Relaxed structures: CoPt2AgAl4

In CoPt2AgAl4, every Co atom was replaced by Ni, Cu, Ru or Ir. Each began in the structure of CoPt2AgAl4, and the atoms and the lattice relaxed within its symmetry.

CoPt2AgAl4 (Pmmm), spin-polarized, unstable to distortion according to a learned potential, relaxed in r2SCAN (VASP):
{"group": "Pmmm", "cell": {"a": 3.019, "b": 5.877, "c": 6.352}, "sites": [["Ag", "1d", 0.5, 0, 0.5], ["Al", "4u", 0, 0.2453, 0.2316], ["Co", "1b", 0.5, 0, 0], ["Pt", "1f", 0.5, 0.5, 0], ["Pt", "1h", 0.5, 0.5, 0.5]]}

CoPt2AgAl4 (Pmmm), spin-polarized, unstable to distortion according to a learned potential, relaxed in HSE06 (our DFT code) (doubtful):
{"group": "Pmmm", "cell": {"a": 3.14, "b": 5.963, "c": 6.101}, "sites": [["Ag", "1d", 0.5, 0, 0.5], ["Al", "4u", 0, 0.2495, 0.235], ["Co", "1b", 0.5, 0, 0], ["Pt", "1f", 0.5, 0.5, 0], ["Pt", "1h", 0.5, 0.5, 0.5]]}

NiPt2AgAl4 (Pmmm), relaxed in r2SCAN (VASP):
{"group": "Pmmm", "cell": {"a": 3.04, "b": 5.951, "c": 6.244}, "sites": [["Ag", "1d", 0.5, 0, 0.5], ["Al", "4u", 0, 0.246, 0.233], ["Ni", "1b", 0.5, 0, 0], ["Pt", "1f", 0.5, 0.5, 0], ["Pt", "1h", 0.5, 0.5, 0.5]]}

NiPt2AgAl4 (Pmmm), relaxed in HSE06 (our DFT code):
{"group": "Pmmm", "cell": {"a": 3.086, "b": 5.857, "c": 6.28}, "sites": [["Ag", "1d", 0.5, 0, 0.5], ["Al", "4u", 0, 0.2471, 0.2323], ["Ni", "1b", 0.5, 0, 0], ["Pt", "1f", 0.5, 0.5, 0], ["Pt", "1h", 0.5, 0.5, 0.5]]}

CuPt2AgAl4 (Pmmm), relaxed in r2SCAN (VASP):
{"group": "Pmmm", "cell": {"a": 3.021, "b": 5.926, "c": 6.461}, "sites": [["Ag", "1d", 0.5, 0, 0.5], ["Al", "4u", 0, 0.254, 0.2393], ["Cu", "1b", 0.5, 0, 0], ["Pt", "1f", 0.5, 0.5, 0], ["Pt", "1h", 0.5, 0.5, 0.5]]}

CuPt2AgAl4 (Pmmm), relaxed in HSE06 (our DFT code):
{"group": "Pmmm", "cell": {"a": 3.079, "b": 6.023, "c": 6.287}, "sites": [["Ag", "1d", 0.5, 0, 0.5], ["Al", "4u", 0, 0.2557, 0.2399], ["Cu", "1b", 0.5, 0, 0], ["Pt", "1f", 0.5, 0.5, 0], ["Pt", "1h", 0.5, 0.5, 0.5]]}

RuPt2AgAl4 (Pmmm), relaxed in r2SCAN (VASP):
{"group": "Pmmm", "cell": {"a": 3.078, "b": 5.894, "c": 6.345}, "sites": [["Ag", "1d", 0.5, 0, 0.5], ["Al", "4u", 0, 0.2508, 0.236], ["Pt", "1f", 0.5, 0.5, 0], ["Pt", "1h", 0.5, 0.5, 0.5], ["Ru", "1b", 0.5, 0, 0]]}

RuPt2AgAl4 (Pmmm), relaxed in HSE06 (our DFT code):
{"group": "Pmmm", "cell": {"a": 3.047, "b": 5.849, "c": 6.466}, "sites": [["Ag", "1d", 0.5, 0, 0.5], ["Al", "4u", 0, 0.2501, 0.2335], ["Pt", "1f", 0.5, 0.5, 0], ["Pt", "1h", 0.5, 0.5, 0.5], ["Ru", "1b", 0.5, 0, 0]]}

IrPt2AgAl4 (Pmmm), unstable to distortion according to a learned potential, relaxed in r2SCAN (VASP):
{"group": "Pmmm", "cell": {"a": 3.01, "b": 5.862, "c": 6.579}, "sites": [["Ag", "1d", 0.5, 0, 0.5], ["Al", "4u", 0, 0.2532, 0.2401], ["Ir", "1b", 0.5, 0, 0], ["Pt", "1f", 0.5, 0.5, 0], ["Pt", "1h", 0.5, 0.5, 0.5]]}

IrPt2AgAl4 (Pmmm), unstable to distortion according to a learned potential, relaxed in HSE06 (our DFT code):
{"group": "Pmmm", "cell": {"a": 3.023, "b": 5.769, "c": 6.653}, "sites": [["Ag", "1d", 0.5, 0, 0.5], ["Al", "4u", 0, 0.2538, 0.2384], ["Ir", "1b", 0.5, 0, 0], ["Pt", "1f", 0.5, 0.5, 0], ["Pt", "1h", 0.5, 0.5, 0.5]]}
